Hexagonal Na2TaVS4 from first principles

This crystal was derived from Na2TaVS4 (P-6m2) by rearranging the V and Ta atoms into a pattern of space group P-6.

HSE06: hybrid DFT (VASP), gave the structure
r2SCAN: meta-GGA DFT (VASP), relaxed for itself
MACE-MPA-0: machine-learned potential, relaxed for itself

Computing times, on virtual CPUs of a shared Intel Xeon server
Method | k-points | One run
HSE06 (VASP) | 2×2×1 | not given
r2SCAN (VASP) | 4×4×2 | not given
MS0 (VASP) | 4×4×2 | not given
SCAN (GPAW) | 4×4×2 | 9.3 min on 8 CPUs
r2SCANh (VASP) | 2×2×1 | not given
MACE-MPA-0 | n/a | under 1 s on 1 CPU
One run is the wall time to compute the 24-atom cell from scratch, at fixed geometry with those k-points, plus any analysis of its bands, orbitals and charges, which differs between methods. Semilocal runs correct the energies, forces and stresses of HSE06 (VASP) for a coarse k-mesh, and a single run's time leaves them out.

The formation energy's elemental references include the S8 molecule. Optical values are for the mean permittivity over polarisations, from direct transitions, broadened by 0.1 eV or more, and lack excitons, local fields and phonons. They have a k-mesh of their own (6×6×4), which can leave them a few per cent off. For HSE06 they come from its own bands, often on a coarser mesh. The onset of absorption is not the band gap. In tests on known crystals, it was typically 23% too low in PBEsol and 8% too low in r2SCAN, but 9% too high with the hybrid HSE06. The HSE06 k-mesh is coarse, which can put its gap about 0.1 eV off.

data_Na2TaVS4
_symmetry_space_group_name_H-M 'P-6'
_symmetry_Int_Tables_number 174
_cell_length_a 5.758
_cell_length_b 5.758
_cell_length_c 14.085
_cell_angle_alpha 90
_cell_angle_beta 90
_cell_angle_gamma 120
loop_
_atom_site_label
_atom_site_fract_x
_atom_site_fract_y
_atom_site_fract_z
Na1 0 0 0.2477
Na2 0.3333 0.6667 0.2499
Na3 0.6667 0.3333 0.2481
S1 0.3253 0.3251 0.3926
S2 0.0091 0.3338 0.1041
V1 0 0 0
V2 0.3333 0.6667 0
Ta1 0.6667 0.3333 0
V3 0 0 0.5
Ta2 0.3333 0.6667 0.5
Ta3 0.6667 0.3333 0.5

Property | Method and value
Band gap (eV) | HSE06 gives 0.72, r2SCAN gives 0.36
Formation energy (eV/atom) | HSE06 gives −1.240, r2SCAN gives −1.307, MACE-MPA-0 gives −1.097
Volume per atom (Å³) | HSE06 gives 16.85, r2SCAN gives 17.07, MACE-MPA-0 gives 17.68
Onset of strong absorption (10 per μm), in eV | HSE06 gives 1.87, r2SCAN gives 1.39

In HSE06 the gap is direct in this ordered cell; the conduction edge is mainly V d.

At 0 K, MACE-MPA-0 finds no imaginary vibration at the zone centre.